Relaxed structures: Cu2GaAlO4

In Cu2GaAlO4, every Al atom was replaced by Sc or In. Each began in the structure of Cu2GaAlO4, and the atoms and the lattice relaxed within its symmetry.

Cu2GaAlO4 (P-3m1), relaxed in LDA+U (GPAW):
{"group": "P-3m1", "cell": {"a": 2.898, "c": 11.293}, "sites": [["Al", "1b", 0, 0, 0.5], ["Cu", "2d", "1/3", "2/3", 0.2543], ["Ga", "1a", 0, 0, 0], ["O", "2d", "1/3", "2/3", 0.0925], ["O", "2d", "1/3", "2/3", 0.4165]]}

Cu2GaScO4 (P-3m1), relaxed in LDA+U (GPAW):
{"group": "P-3m1", "cell": {"a": 3.06, "c": 11.31}, "sites": [["Cu", "2d", "1/3", "2/3", 0.2475], ["Ga", "1a", 0, 0, 0], ["O", "2d", "1/3", "2/3", 0.0864], ["O", "2d", "1/3", "2/3", 0.4071], ["Sc", "1b", 0, 0, 0.5]]}

Cu2GaInO4 (P-3m1), relaxed in LDA+U (GPAW):
{"group": "P-3m1", "cell": {"a": 3.104, "c": 11.459}, "sites": [["Cu", "2d", "1/3", "2/3", 0.2423], ["Ga", "1a", 0, 0, 0], ["In", "1b", 0, 0, 0.5], ["O", "2d", "1/3", "2/3", 0.0836], ["O", "2d", "1/3", "2/3", 0.4009]]}

Cu2GaScO4 (P-3m1), held on the lattice of Cu2GaAlO4, relaxed in PBEsol (VASP):
{"group": "P-3m1", "cell": {"a": 2.912, "c": 11.368}, "sites": [["Cu", "2d", "1/3", "2/3", 0.2459], ["Ga", "1a", 0, 0, 0], ["O", "2d", "1/3", "2/3", 0.0875], ["O", "2d", "1/3", "2/3", 0.4026], ["Sc", "1b", 0, 0, 0.5]]}

Cu2GaScO4 (P-3m1), held on the lattice of Cu2GaAlO4, relaxed in LDA+U (GPAW):
{"group": "P-3m1", "cell": {"a": 2.898, "c": 11.293}, "sites": [["Cu", "2d", "1/3", "2/3", 0.2473], ["Ga", "1a", 0, 0, 0], ["O", "2d", "1/3", "2/3", 0.0894], ["O", "2d", "1/3", "2/3", 0.4038], ["Sc", "1b", 0, 0, 0.5]]}
